Computed properties of Zr6Si2BC (C2/m)

This crystal was built from Zr3SiC (Cmcm) by making a 1 + 1 superlattice of C and B (001) planes (on the ordered crystal's own axes).

r2SCAN: meta-GGA DFT (VASP), gave the structure
PBEsol: plane-wave DFT (VASP), relaxed for itself
PET-OMat-S: machine-learned potential, relaxed for itself

Computing times, on virtual CPUs of a shared Intel Xeon server
Method | k-points | One run
r2SCAN (VASP) | 9×9×4 | not given
r2SCAN (GPAW) | 9×9×4 | 6.2 min on 8 CPUs
PBEsol (VASP) | 9×9×4 | not given
r2SCAN-L (VASP) | 9×9×4 | not given
PET-OMat-S | n/a | under 1 s on 1 CPU
One run is the wall time to compute the 10-atom cell from scratch, at fixed geometry with those k-points, plus any analysis of its bands, orbitals and charges, which differs between methods.

The formation energy's elemental references include diamond-cubic C. The density of states is a broadened average over interpolated bands, and can be 20% or more from the value at the Fermi level itself.

The crystal is monoclinic, C2/m (No. 12), with a = 11.132 Å, b = 3.548 Å, c = 8.951 Å, β = 90.2°. Its sites are B 2a (0, 0, 0); C 2c (0, 0, 1/2); Si 4i (0.2486, 0, 0.745); Zr 4i (0.0589, 0, 0.255), 4i (0.3634, 0, 0.054), 4i (0.3684, 0, 0.452).

Method | Formation energy (eV/atom) | Volume per atom (Å³) | Bulk modulus (GPa) | Density of states within 0.4 eV of E_F (states/eV per atom)
r2SCAN | −0.801 | 17.68 | n/a | 0.64
PBEsol | −0.768 | 17.19 | n/a | 0.72
PET-OMat-S | −0.742 | 17.59 | 137 | n/a

It has no band gap in r2SCAN, and the states at the Fermi level are mainly Zr d.

At 0 K, PET-OMat-S finds no imaginary vibration in a supercell of 40 atoms.